Trigonal LaCeCu2Sn2 from first principles

LaCeCu2Sn2 was derived from LaCuSn (P63/mmc) by making a 1 + 1 superlattice of La and Ce (0001) planes.

How was it computed?
The geometry is from PBEsol (420 eV cutoff) under symmetry constraints. Single-point runs followed with r2SCAN. Values from the machine-learned potential SevenNet-0 follow a separate relaxation.

Computing times, on virtual CPUs of a shared Intel Xeon (Granite Rapids) server
Method | k-points | One run
PBEsol | 10×10×5 | 64 s on 6 CPUs
r2SCAN | 10×10×5 | 4.1 min on 4 CPUs
SevenNet-0 | n/a | under 1 s on 1 CPU
One run is the wall time to compute the 6-atom cell from scratch, at fixed geometry with those k-points, plus any analysis of its bands, orbitals and charges, which differs between methods.

A machine-learned potential finds that this structure, once disturbed, distorts and gains at least 5 meV per atom. The density of states is a broadened average over interpolated bands, and can be 20% or more from the value at the Fermi level itself. The orbitals' densities at the program's own Fermi level add up to more than the PBEsol density of states. Two such values in three are over 10% too low, and some by half. Bulk LaCeCu2Sn2 (1 + 1 superlattice) was computed with parallel spins. At its relaxed geometry under PBEsol, the lower of two antiparallel starts ends within 15 meV per magnetic atom, so the true order is left open. A review of the runs doubts the density of states, as the average over energy may be far from the value at the Fermi level itself, and can even change the other way. A review of the runs doubts the density of states, as the average over energy may be centred away from the program's own Fermi level.

Where are the atoms?
Trigonal, P-3m1 (No. 164), with a = 4.523 Å, c = 7.832 Å
Cu 2d (2/3, 1/3, 0.277)
Sn 2d (1/3, 2/3, 0.263)
Ce 1b (0, 0, 1/2)
La 1a (0, 0, 0)

What does the calculation predict?
Property | PBEsol | SevenNet-0 | r2SCAN
Formation energy (eV/atom) | −0.520 | −0.550 | n/a
Spin moment per atom (μB) | 0.14 | n/a | 0.16
Volume per atom (Å³) | 23.13 | 24.04 | n/a
Bulk modulus (GPa) | n/a | 60 | n/a
Density of states within 0.4 eV of E_F (states/eV per atom) | 1.27 | n/a | 0.82

It has no band gap in PBEsol.

What is known of its stability?
At 0 K, SevenNet-0 finds a vibration that is very soft or unstable.